Computed properties of Y6PdPtZn4 (Pmmm)

This crystal was modelled from Y3PdZn2 (P4/mmm) by making a 1 + 1 superlattice of Pd and Pt (100) planes.

r2SCAN: meta-GGA DFT (VASP), gave the structure
PBEsol: plane-wave DFT (VASP), relaxed for itself
PET-OMat-S: machine-learned potential, relaxed for itself

Computing times, on virtual CPUs of a shared Intel Xeon server
Method | k-points | One run
r2SCAN (VASP) | 9×5×3 | not given
r2SCAN (GPAW) | 9×5×3 | 8.3 min on 8 CPUs
PBEsol (VASP) | 9×5×3 | not given
v2-sregTM (VASP) | 9×5×3 | not given
PET-OMat-S | n/a | under 1 s on 1 CPU
One run is the wall time to compute the 12-atom cell from scratch, at fixed geometry with those k-points, plus any analysis of its bands, orbitals and charges, which differs between methods.

The density of states is a broadened average over interpolated bands, and can be 20% or more from the value at the Fermi level itself. The k-mesh alone can make changes of about 3% in the density of states, so its trend here is hardly resolved.

The crystal is orthorhombic (Pmmm). Its primitive cell in JSON:
{"lattice_angstrom": [[-3.5492, 0.0, 0.0], [0.0, 0.0, -7.101], [0.0, -10.5268, 0.0]], "species": ["Zn", "Zn", "Zn", "Zn", "Y", "Y", "Y", "Y", "Y", "Y", "Pt", "Pd"], "fractional": [[0.5, 0.75, 0.1632], [0.5, 0.25, 0.168], [0.5, 0.75, 0.8368], [0.5, 0.25, 0.832], [0.0, 0.0014, 0.0], [0.0, 0.4986, 0.0], [0.0, 0.9969, 0.3396], [0.0, 0.5031, 0.3396], [0.0, 0.9969, 0.6604], [0.0, 0.5031, 0.6604], [0.5, 0.75, 0.5], [0.5, 0.25, 0.5]]}

At 0 K, PET-OMat-S finds no imaginary vibration in a supercell of 24 atoms.

Method | Formation energy (eV/atom) | Volume per atom (Å³) | Bulk modulus (GPa) | Density of states within 0.4 eV of E_F (states/eV per atom)
r2SCAN | −0.658 | 22.11 | n/a | 0.61
PBEsol | −0.596 | 21.34 | n/a | 0.68
PET-OMat-S | −0.618 | 22.38 | 69 | n/a

It has no band gap in r2SCAN.